Monoclinic Sc3Hf2NbN6 from first principles

The starting structure is a calculated one from the Alexandria database (agm004648901).

How was it computed?
Structure relaxed by r2SCAN in a DFT program. Relaxed separately: PBEsol and the machine-learned potential SevenNet-l3i5.

Computing times, on virtual CPUs of a shared Intel Xeon server
Method | k-points | One run
r2SCAN | 7×7×6 | 2.3 min on 1 CPU
PBEsol | 7×7×6 | 2.7 min on 1 CPU
r2SCAN+D3(BJ) | 7×7×6 | 2.2 min on 1 CPU
HSE06 | 7×7×6 | 78 s on 8 CPUs
SevenNet-l3i5 | n/a | under 1 s on 1 CPU
One run is the wall time to compute the 12-atom cell from scratch, at fixed geometry with those k-points, plus any analysis of its bands, orbitals and charges, which differs between methods.

The density of states is a broadened average over interpolated bands, and can be 20% or more from the value at the Fermi level itself.

Where are the atoms?
data_Sc3Hf2NbN6
_symmetry_space_group_name_H-M 'C2/m'
_symmetry_Int_Tables_number 12
_cell_length_a 5.484
_cell_length_b 9.499
_cell_length_c 5.512
_cell_angle_alpha 90
_cell_angle_beta 109.38
_cell_angle_gamma 90
loop_
_atom_site_label
_atom_site_fract_x
_atom_site_fract_y
_atom_site_fract_z
N1 0.2453 0 0.7488
N2 0.2492 0.1687 0.2535
Sc1 0 0 0
Sc2 0 0.3341 0
Nb1 0 0.5 0.5
Hf1 0 0.1672 0.5

What is known of its stability?
At 0 K, PBEsol finds no imaginary vibration at the zone centre.

What does the calculation predict?
Formation energy (eV/atom): r2SCAN gives −1.994, PBEsol gives −1.940, SevenNet-l3i5 gives −1.806
Volume per atom (Å³): r2SCAN gives 11.28, PBEsol gives 11.06, SevenNet-l3i5 gives 11.42
Bulk modulus (GPa): PBEsol gives 253, SevenNet-l3i5 gives 241
Density of states within 0.4 eV of E_F (states/eV per atom): r2SCAN gives 0.29, PBEsol gives 0.29
Shear modulus (GPa): PBEsol gives 177, SevenNet-l3i5 gives 133
Debye temperature from elasticity (K): PBEsol gives 680, SevenNet-l3i5 gives 595
Highest phonon at Γ (cm⁻¹): PBEsol gives 599, SevenNet-l3i5 gives 559

It has no band gap in r2SCAN, and the states at the Fermi level are mainly Nb d, Sc d and N p. It has none in HSE06 either.